Relaxed structures: Y4SiGeS2

In Y4SiGeS2, one Ge atom in 4 was replaced by P, As or Bi. All runs used one cell of 32 atoms, in which the atoms and the lattice relaxed.

Y4SiGeS2 (I-4m2), relaxed in r2SCAN+SOC:
{"group": "I-4m2", "cell": {"a": 5.714, "c": 11.461}, "sites": [["Ge", "2a", 0, 0, 0], ["S", "2b", 0, 0, 0.5], ["S", "2c", 0, 0.5, 0.25], ["Si", "2d", 0, 0.5, 0.75], ["Y", "4e", 0, 0, 0.2505], ["Y", "4f", 0, 0.5, 0.5004]]}

P substituting for Ge in Y4SiGeS2 (I-4m2), 1 in 4, relaxed in r2SCAN:
{"group": "I-42m", "cell": {"a": 8.059, "c": 22.879}, "sites": [["Ge", "2b", 0, 0, 0.5], ["Ge", "4d", 0, 0.5, 0.25], ["P", "2a", 0, 0, 0], ["S", "4c", 0, 0.5, 0], ["S", "4e", 0, 0, 0.2499], ["S", "8i", 0.249, 0.249, 0.1243], ["Si", "8i", 0.2493, 0.2493, 0.8753], ["Y", "4e", 0, 0, 0.1235], ["Y", "4e", 0, 0, 0.3752], ["Y", "8h", 0, 0.5, 0.1248], ["Y", "8i", 0.2492, 0.2492, 0.9993], ["Y", "8i", 0.2498, 0.2498, 0.7503]]}

P substituting for Ge in Y4SiGeS2 (I-4m2), 1 in 4, relaxed in PBEsol:
{"group": "I-42m", "cell": {"a": 7.945, "c": 22.508}, "sites": [["Ge", "2b", 0, 0, 0.5], ["Ge", "4d", 0, 0.5, 0.25], ["P", "2a", 0, 0, 0], ["S", "4c", 0, 0.5, 0], ["S", "4e", 0, 0, 0.2498], ["S", "8i", 0.2493, 0.2493, 0.1244], ["Si", "8i", 0.2496, 0.2496, 0.8751], ["Y", "4e", 0, 0, 0.1242], ["Y", "4e", 0, 0, 0.374], ["Y", "8h", 0, 0.5, 0.1236], ["Y", "8i", 0.2481, 0.2481, 0.0005], ["Y", "8i", 0.2499, 0.2499, 0.749]]}

P substituting for Ge in Y4SiGeS2 (I-4m2), 1 in 4, relaxed in r2SCAN+SOC:
{"group": "I-42m", "cell": {"a": 8.058, "c": 22.875}, "sites": [["Ge", "2b", 0, 0, 0.5], ["Ge", "4d", 0, 0.5, 0.25], ["P", "2a", 0, 0, 0], ["S", "4c", 0, 0.5, 0], ["S", "4e", 0, 0, 0.2499], ["S", "8i", 0.249, 0.249, 0.1243], ["Si", "8i", 0.2493, 0.2493, 0.8753], ["Y", "4e", 0, 0, 0.1236], ["Y", "4e", 0, 0, 0.3752], ["Y", "8h", 0, 0.5, 0.1248], ["Y", "8i", 0.2492, 0.2492, 0.9993], ["Y", "8i", 0.2498, 0.2498, 0.7503]]}

As substituting for Ge in Y4SiGeS2 (I-4m2), 1 in 4, relaxed in r2SCAN:
{"group": "I-42m", "cell": {"a": 8.074, "c": 22.913}, "sites": [["As", "2a", 0, 0, 0], ["Ge", "2b", 0, 0, 0.5], ["Ge", "4d", 0, 0.5, 0.25], ["S", "4c", 0, 0.5, 0], ["S", "4e", 0, 0, 0.2502], ["S", "8i", 0.2492, 0.2492, 0.1244], ["Si", "8i", 0.2495, 0.2495, 0.8751], ["Y", "4e", 0, 0, 0.1253], ["Y", "4e", 0, 0, 0.375], ["Y", "8h", 0, 0.5, 0.1249], ["Y", "8i", 0.2485, 0.2485, 0.4992], ["Y", "8i", 0.2499, 0.2499, 0.7503]]}

As substituting for Ge in Y4SiGeS2 (I-4m2), 1 in 4, relaxed in PBEsol:
{"group": "I-42m", "cell": {"a": 7.961, "c": 22.542}, "sites": [["As", "2a", 0, 0, 0], ["Ge", "2b", 0, 0, 0.5], ["Ge", "4d", 0, 0.5, 0.25], ["S", "4c", 0, 0.5, 0], ["S", "4e", 0, 0, 0.2502], ["S", "8i", 0.2494, 0.2494, 0.1246], ["Si", "8i", 0.2497, 0.2497, 0.875], ["Y", "4e", 0, 0, 0.126], ["Y", "4e", 0, 0, 0.3739], ["Y", "8h", 0, 0.5, 0.1237], ["Y", "8i", 0.2492, 0.2492, 0.5004], ["Y", "8i", 0.2499, 0.2499, 0.749]]}

As substituting for Ge in Y4SiGeS2 (I-4m2), 1 in 4, relaxed in r2SCAN+SOC:
{"group": "I-42m", "cell": {"a": 8.074, "c": 22.909}, "sites": [["As", "2a", 0, 0, 0], ["Ge", "2b", 0, 0, 0.5], ["Ge", "4d", 0, 0.5, 0.25], ["S", "4c", 0, 0.5, 0], ["S", "4e", 0, 0, 0.2502], ["S", "8i", 0.2492, 0.2492, 0.1244], ["Si", "8i", 0.2495, 0.2495, 0.8751], ["Y", "4e", 0, 0, 0.1253], ["Y", "4e", 0, 0, 0.375], ["Y", "8h", 0, 0.5, 0.1249], ["Y", "8i", 0.2485, 0.2485, 0.4992], ["Y", "8i", 0.2499, 0.2499, 0.7503]]}

Bi substituting for Ge in Y4SiGeS2 (I-4m2), 1 in 4, relaxed in r2SCAN:
{"group": "I-42m", "cell": {"a": 8.13, "c": 23.029}, "sites": [["Bi", "2a", 0, 0, 0], ["Ge", "2b", 0, 0, 0.5], ["Ge", "4d", 0, 0.5, 0.25], ["S", "4c", 0, 0.5, 0], ["S", "4e", 0, 0, 0.2515], ["S", "8i", 0.2498, 0.2498, 0.1251], ["Si", "8i", 0.2499, 0.2499, 0.3748], ["Y", "4e", 0, 0, 0.1308], ["Y", "4e", 0, 0, 0.3745], ["Y", "8h", 0, 0.5, 0.1253], ["Y", "8i", 0.2409, 0.2409, 0.4989], ["Y", "8i", 0.25, 0.25, 0.2504]]}

Bi substituting for Ge in Y4SiGeS2 (I-4m2), 1 in 4, relaxed in PBEsol:
{"group": "I-42m", "cell": {"a": 8.017, "c": 22.655}, "sites": [["Bi", "2a", 0, 0, 0], ["Ge", "2b", 0, 0, 0.5], ["Ge", "4d", 0, 0.5, 0.25], ["S", "4c", 0, 0.5, 0], ["S", "4e", 0, 0, 0.2518], ["S", "8i", 0.2498, 0.2498, 0.1251], ["Si", "8i", 0.25, 0.25, 0.3748], ["Y", "4e", 0, 0, 0.1317], ["Y", "4e", 0, 0, 0.3737], ["Y", "8h", 0, 0.5, 0.124], ["Y", "8i", 0.2411, 0.2411, 0.5004], ["Y", "8i", 0.25, 0.25, 0.7492]]}

Bi substituting for Ge in Y4SiGeS2 (I-4m2), 1 in 4, relaxed in r2SCAN+SOC:
{"group": "I-42m", "cell": {"a": 8.128, "c": 23.02}, "sites": [["Bi", "2a", 0, 0, 0], ["Ge", "2b", 0, 0, 0.5], ["Ge", "4d", 0, 0.5, 0.25], ["S", "4c", 0, 0.5, 0], ["S", "4e", 0, 0, 0.2514], ["S", "8i", 0.2497, 0.2497, 0.125], ["Si", "8i", 0.25, 0.25, 0.3748], ["Y", "4e", 0, 0, 0.1309], ["Y", "4e", 0, 0, 0.3745], ["Y", "8h", 0, 0.5, 0.1253], ["Y", "8i", 0.2409, 0.2409, 0.499], ["Y", "8i", 0.25, 0.25, 0.2504]]}
